CsRbSCl6 (P42/mmc)

This crystal was built from CsRbTeCl6 (F-43m; itself made from Rb2TeCl6 by substitution) by replacing Te by S, then rearranging the Rb and Cs atoms into a pattern of space group P42/mmc.

How was it computed?
Structure relaxed by PBEsol in the program Quantum ESPRESSO. Also run on that structure: the hybrid HSE06@PBE (GPAW). Relaxed separately: the machine-learned potential PET-MAD-S 1.6.

Computing times, on virtual CPUs of a shared server
Method | k-points | One run
PBEsol (Quantum ESPRESSO) | 3×3×2 | 2.7 min on 4 CPUs
LAK (VASP) | 3×3×2 | not given
HSE06@PBE (GPAW) | 2×2×1 | not given
PET-MAD-S 1.6 | n/a | under 1 s on 1 CPU
One run is the wall time to compute the 18-atom cell from scratch, at fixed geometry with those k-points, plus any analysis of its bands, orbitals and charges, which differs between methods.

The HSE06@PBE k-mesh misses a band edge, which was reached by a step of 0.36 eV along the PBEsol bands. The formation energy's elemental references include the S8 molecule.

Where are the atoms?
data_CsRbSCl6
_symmetry_space_group_name_H-M 'P42/mmc'
_symmetry_Int_Tables_number 131
_cell_length_a 7.079
_cell_length_b 7.079
_cell_length_c 9.985
_cell_angle_alpha 90
_cell_angle_beta 90
_cell_angle_gamma 90
loop_
_atom_site_label
_atom_site_fract_x
_atom_site_fract_y
_atom_site_fract_z
Cl1 0.2291 0.2663 0
Cl2 0 0.5 0.2319
Rb1 0 0 0.25
Cs1 0.5 0.5 0.25
S1 0 0.5 0

What is known of its stability?
At 0 K, PET-MAD-S 1.6 finds no imaginary vibration in a supercell of 72 atoms.

What does the calculation predict?
Property | PBEsol | HSE06@PBE | PET-MAD-S 1.6
Band gap (eV) | 2.19 | 3.01 | n/a
Formation energy (eV/atom) | −1.133 | n/a | −1.240
Volume per atom (Å³) | 27.80 | n/a | 28.84
Bulk modulus (GPa) | n/a | n/a | 13

In PBEsol the gap is indirect; the valence edge is mainly Cl p; the conduction edge is mainly S p and Cl p.